Relaxed structures from a DFT study of interstitial Ar in SiO2 (P3221)

They can include metastable forms and reference structures, such as a clean host or a free molecule. Learned potentials proposed many of the starting structures, and made any amorphous part.

A periodic cell (ArO108Si54), relaxed in r2SCAN:
163
Lattice="7.3794 -4.2605 -10.8317 0 8.521 -10.8317 7.3794 4.2605 10.8317" pbc="T T T"
O 8.749 5.43 -17.436
O 5.779 3.681 -16.912
Si 6.25 2.279 -16.265
O 7.722 2.446 -15.642
O 7.709 6.051 -15.083
Si 8.806 2.19 -14.478
Si 11.261 6.461 -14.488
Si 6.245 6.281 -14.445
O 5.727 4.909 -13.768
O 8.894 3.511 -13.575
O 10.867 5.215 -13.562
O 8.424 0.986 -13.501
O 6.293 7.429 -13.306
Si 7.301 0.22 -12.655
Si 9.775 4.474 -12.656
Si 4.785 4.275 -12.614
O 3.822 5.391 -11.975
O 8.765 5.549 -12.018
O 6.373 1.173 -11.766
O 8.082 -0.848 -11.745
O 10.551 3.686 -11.481
O 3.418 7.929 -11.52
O 12.944 7.99 -11.463
O 5.697 3.677 -11.423
O 8.064 7.977 -11.405
Si 13.554 6.607 -10.882
Si 11.105 2.317 -10.841
Si 3.787 6.523 -10.828
Si 8.661 6.605 -10.809
Si 6.199 2.339 -10.682
O 5.234 6.707 -10.156
O 10.114 6.858 -10.16
O 7.646 2.65 -10.048
O 7.678 -2.522 -9.777
O 12.545 5.975 -9.787
O 10.115 1.817 -9.665
O 7.707 5.976 -9.671
O 2.699 6.098 -9.715
O 5.164 1.819 -9.55
Si 6.245 -2.292 -9.092
Si 11.132 6.26 -9.058
Si 8.677 2.036 -8.972
Si 6.247 6.167 -9.028
Si 1.248 6.311 -9.046
Si 3.68 2.021 -8.943
O 3.173 9.144 -8.482
O 13.185 9.06 -8.486
O 8.144 0.621 -8.415
O 5.716 4.765 -8.439
O 10.563 4.887 -8.429
O 8.123 9.146 -8.39
O 6.328 -1.187 -7.906
O 11.303 7.332 -7.865
O 8.765 3.084 -7.751
O 3.736 3.156 -7.792
O 6.334 7.25 -7.837
O 1.35 7.377 -7.834
Si 2.298 8.548 -7.258
Si 12.253 8.502 -7.295
Si 7.226 -0.017 -7.247
Si 4.768 4.259 -7.23
Si 9.705 4.269 -7.204
Si 7.221 8.45 -7.243
O 11.355 9.721 -6.763
O 6.205 9.551 -6.657
O 11.195 1.048 -6.557
O 6.283 1.122 -6.594
O 13.64 5.421 -6.6
O 3.925 5.492 -6.636
O 8.776 5.392 -6.525
O 8.169 -0.605 -6.073
O 5.715 3.644 -6.078
O 10.702 3.639 -6.103
O 0.763 3.668 -6.082
O 8.183 7.896 -6.07
O 3.287 7.977 -6.112
O 3.163 -0.695 -6.019
Si 3.833 -2.071 -5.505
Si 11.147 2.231 -5.457
Si 3.842 6.606 -5.474
Si 8.703 -1.984 -5.429
Si 6.239 2.261 -5.442
Si 8.697 6.533 -5.385
Si 1.255 2.336 -5.315
O 7.846 10.71 -4.973
O 12.628 2.437 -4.873
O 5.252 -1.764 -4.803
O 10.172 -1.765 -4.81
O 7.693 2.49 -4.789
O 10.153 6.782 -4.751
O 5.288 6.852 -4.807
O 2.743 2.595 -4.745
O 10.277 9.947 -4.429
O 5.225 1.806 -4.276
O 10.157 1.813 -4.254
O 2.845 6.089 -4.316
O 12.614 6.098 -4.266
O 5.285 10.308 -4.333
O 7.697 6.058 -4.207
Si 8.86 10.284 -3.754
Si 8.695 2.022 -3.611
Si 3.778 2.063 -3.623
Si 13.531 2.403 -3.551
Si 6.226 6.321 -3.601
Si 11.166 6.283 -3.598
O 8.207 0.631 -2.954
O 3.285 0.658 -3.028
O 5.665 4.942 -2.983
O 10.644 4.896 -2.959
O 8.231 9.006 -3.007
O 13.654 3.844 -2.878
O 11.368 -0.725 -2.752
O 9.186 11.381 -2.595
O 8.745 3.158 -2.459
O 12.833 1.505 -2.405
O 3.848 3.148 -2.431
O 6.256 7.425 -2.416
O 11.243 7.379 -2.416
Si 2.457 -0.107 -1.886
Si 7.215 0.054 -1.813
Si 4.755 4.32 -1.8
Si 9.682 4.297 -1.804
Si 7.24 8.554 -1.811
Si 12.021 0.291 -1.691
O 6.384 9.807 -1.258
O 1.383 0.904 -1.213
O 6.292 1.246 -1.241
O 3.803 5.454 -1.164
O 8.75 5.461 -1.185
O 10.858 1.055 -0.877
O 5.703 3.721 -0.633
O 10.582 3.676 -0.611
O 8.118 7.944 -0.598
Si 1.292 2.129 -0.153
Si 6.216 2.314 -0.03
Si 8.658 6.549 0.007
Si 11.033 2.315 0.128
O 2.734 2.471 0.506
O 12.563 2.47 0.625
O 5.192 6.821 0.621
O 7.66 2.527 0.654
O 10.104 6.773 0.681
O 7.602 11.127 0.662
O 5.189 1.758 1.095
O 7.644 6.016 1.151
O 10.116 1.982 1.403
Si 3.717 1.999 1.709
Si 6.184 6.283 1.779
Si 8.59 2.07 1.896
O 5.645 4.902 2.4
O 8.111 9.17 2.403
O 10.485 4.928 2.558
O 3.811 3.103 2.89
O 6.265 7.389 2.954
O 8.551 3.182 3.07
Si 4.773 4.211 3.57
Si 7.2 8.54 3.585
Si 9.568 4.261 3.721
O 8.664 5.367 4.469
O 5.794 3.564 4.658
Si 6.306 2.168 5.307
O 7.645 6.257 6.761
Ar 6.846 3.768 7.69

A periodic cell (ArO48Si24), relaxed in HSE06:
73
Lattice="-4.9196 -8.521 0 -9.8392 0 0 0 0 -10.8317" pbc="T T T"
Si -11.102 -2.33 -10.791
O -4.729 -1.647 -10.153
O -7.323 -5.784 -10.125
O -12.053 -5.929 -10.043
O -9.718 -2.491 -9.999
O -4.807 -6.033 -9.874
Ar -9.071 -0.002 -9.924
O -7.127 -2.604 -9.815
O -9.654 -6.884 -9.71
O -2.393 -2.74 -9.734
Si -6.187 -6.191 -9.074
Si -11.041 -6.572 -8.964
Si -8.485 -2.593 -8.96
Si -3.717 -2.186 -9.025
O -6.489 -7.68 -8.507
O -11.592 -7.962 -8.361
O -8.737 -3.971 -8.18
O -4.331 -3.415 -8.213
O -3.392 -0.986 -8.012
O -10.825 -5.512 -7.769
O -6.156 -5.229 -7.788
O -8.361 -1.446 -7.806
Si -7.344 -8.416 -7.349
Si -7.587 -0.146 -7.229
Si -9.857 -4.411 -7.105
Si -5.143 -4.203 -7.084
O -13.544 -7.563 -6.661
O -8.262 -7.344 -6.58
O -10.735 -3.143 -6.643
O -1.443 -0.607 -6.287
O -6.023 -3.18 -6.225
O -4.114 -5.006 -6.144
O -6.634 -0.62 -6.028
O -9.08 -4.979 -5.816
Si -13.475 -6.409 -5.523
Si -10.87 -1.972 -5.543
Si -8.457 -6.374 -5.315
Si -6.072 -1.904 -5.249
O -11.954 -6.255 -5.019
O -9.482 -1.72 -4.766
O -4.592 -1.513 -4.752
O -7.062 -6.117 -4.567
O -2.144 -2.406 -4.464
O -9.51 -7.008 -4.274
O -4.564 -6.812 -4.266
O -7.034 -2.281 -4.014
Si -10.992 -6.621 -3.782
Si -3.538 -2.15 -3.714
Si -5.95 -6.555 -3.488
Si -8.554 -2.121 -3.508
O -4.159 -3.546 -3.217
O -11.544 -7.905 -2.995
O -9.028 -3.523 -2.884
O -10.95 -5.338 -2.814
O -6.364 -7.919 -2.745
O -5.812 -5.384 -2.388
O -3.342 -1.183 -2.446
O -8.62 -0.963 -2.375
Si -10.067 -4.321 -1.949
Si -4.933 -4.116 -1.927
Si -12.503 -8.382 -1.8
Si -2.425 -0.109 -1.68
O -5.903 -3.017 -1.262
O -13.278 -7.08 -1.226
O -11.075 -3.288 -1.247
O -8.312 -7.537 -1.021
O -3.811 -4.556 -0.855
O -9.268 -5.117 -0.817
O -6.674 -0.57 -0.666
O -1.57 -0.84 -0.52
Si -3.568 -5.935 -0.072
Si -6.118 -1.959 -0.065
Si -8.643 -6.342 -0.005

A periodic cell (ArO48Si24), relaxed in DD-RSH-CAM:
73
Lattice="-4.9196 -8.521 0 -9.8392 0 0 0 0 -10.8317" pbc="T T T"
Si -11.126 -2.363 -10.795
O -4.935 -6.064 -9.999
O -12.201 -5.904 -9.951
O -7.456 -5.835 -9.987
O -4.891 -1.673 -10.031
O -2.526 -2.687 -9.872
O -7.272 -2.627 -9.907
O -9.843 -2.458 -9.871
Ar -9.082 -0.002 -9.922
O -9.818 -6.856 -9.836
Si -6.213 -6.159 -9.069
Si -11.118 -6.558 -8.978
Si -8.544 -2.593 -8.955
Si -3.749 -2.141 -9.031
O -11.649 -7.929 -8.359
O -6.408 -7.603 -8.411
O -8.768 -3.952 -8.172
O -4.222 -3.331 -8.102
O -3.326 -0.898 -8.141
O -6.087 -5.112 -7.885
O -10.792 -5.541 -7.794
O -8.331 -1.455 -7.833
Si -7.279 -8.433 -7.363
Si -7.564 -0.181 -7.236
Si -9.839 -4.462 -7.111
Si -5.067 -4.199 -7.084
O -13.493 -7.664 -6.56
O -10.708 -3.248 -6.565
O -8.172 -7.435 -6.513
O -1.402 -0.726 -6.39
O -4.088 -5.115 -6.229
O -5.907 -3.244 -6.141
O -6.557 -0.706 -6.129
O -9.025 -5.07 -5.893
Si -10.876 -2.028 -5.557
Si -13.479 -6.457 -5.508
Si -8.451 -6.432 -5.317
Si -6.052 -1.931 -5.258
O -12.004 -6.279 -4.941
O -9.538 -1.753 -4.741
O -4.636 -1.499 -4.683
O -7.119 -6.153 -4.505
O -2.197 -2.369 -4.524
O -9.557 -7.027 -4.344
O -4.621 -6.773 -4.292
O -7.082 -2.252 -4.09
Si -10.974 -6.595 -3.771
Si -3.529 -2.093 -3.712
Si -5.958 -6.498 -3.475
Si -8.558 -2.072 -3.525
O -4.1 -3.458 -3.139
O -11.475 -7.818 -2.896
O -10.832 -5.279 -2.894
O -9.006 -3.413 -2.803
O -6.323 -7.802 -2.644
O -5.788 -5.279 -2.466
O -3.255 -1.092 -2.514
O -8.572 -0.864 -2.474
Si -9.989 -4.325 -1.95
Si -4.916 -4.065 -1.921
Si -12.485 -8.348 -1.793
Si -2.359 -0.092 -1.668
O -13.256 -7.077 -1.194
O -5.868 -2.985 -1.239
O -11.005 -3.409 -1.149
O -8.242 -7.625 -0.89
O -9.149 -5.197 -0.931
O -3.846 -4.577 -0.861
O -6.734 -0.602 -0.669
O -1.485 -0.919 -0.62
Si -3.63 -5.937 -0.075
Si -6.194 -1.97 -0.052
Si -8.674 -6.385 0
